Computed properties of LaPtIn3 (I4mm)

The starting structure is a calculated one from the Open Quantum Materials Database.

Structure relaxed by r2SCAN in our DFT code. Relaxed separately: PBEsol (our DFT code).

Computing times, on virtual CPUs of a shared AMD EPYC server
Method | k-points | One run
r2SCAN (our DFT code) | 9×9×9 | 63 s on 1 CPU
PBEsol (our DFT code) | 9×9×9 | 45 s on 1 CPU
r2SCAN+rVV10 (our DFT code) | 9×9×9 | 38 s on 1 CPU
HSE06 (our DFT code) | 7×7×7 | 69 s on 4 CPUs
One run is the wall time to compute the 5-atom cell from scratch, at fixed geometry with those k-points, plus any analysis of its bands, orbitals and charges, which differs between methods.

The plasma energy is the unscreened one, from the bands' slopes on the Fermi surface, which was sampled on a fine grid of its own, and not on the k-mesh. It is not the plasmon's energy, which is shifted by transitions between bands. Among metals that have been measured, Drude fits to optical data mostly come within 10% of such values for simple and noble metals. They are up to about 40% lower for transition metals and their compounds, and lower still for strongly correlated ones. The mean over directions is a root mean square. Spin-orbit coupling can matter with Pt: in tests on metals with 5d elements, it lowered the plasma energy by 5% typically and 17% at most. The product ρλ of resistivity and mean free path follows from the Fermi surface alone, which was sampled on a fine grid of its own, and not on the k-mesh. It assumes one mean free path λ for all electrons, and gives neither ρ nor λ by itself. The smaller it is, the less resistivity a thin film's or wire's surfaces add. As a guide to real films it is rough: among metals that have been measured, fits to resistivity against thickness match it for some, and are larger for most, at times tenfold. The mean over directions is a harmonic one. Spin-orbit coupling can matter with Pt: in tests on W and Pt, it raised ρλ by 10 to 25%.

Tetragonal, I4mm (No. 107), with a = 4.578 Å, c = 11.877 Å
In 2a (0, 0, 0.4062), 4b (0, 1/2, 0.2460)
La 2a (0, 0, 0.0079)
Pt 2a (0, 0, 0.6250)

At 0 K, PBEsol in the program VASP finds no imaginary vibration at the zone centre, though the machine-learned potential MACE-MPA-0 finds a vibration that is very soft or unstable.

Formation energy (eV/atom): r2SCAN gives −0.745, PBEsol gives −0.614
Volume per atom (Å³): r2SCAN gives 24.89, PBEsol gives 24.17
Drude plasma energy (mean over directions), in eV: r2SCAN gives 4.74, PBEsol gives 4.52
Resistivity times mean free path, ρλ (mean over directions), in 10⁻¹⁶ Ω m²: r2SCAN gives 15.3, PBEsol gives 15.9

It has no band gap in r2SCAN. It has none in HSE06 either.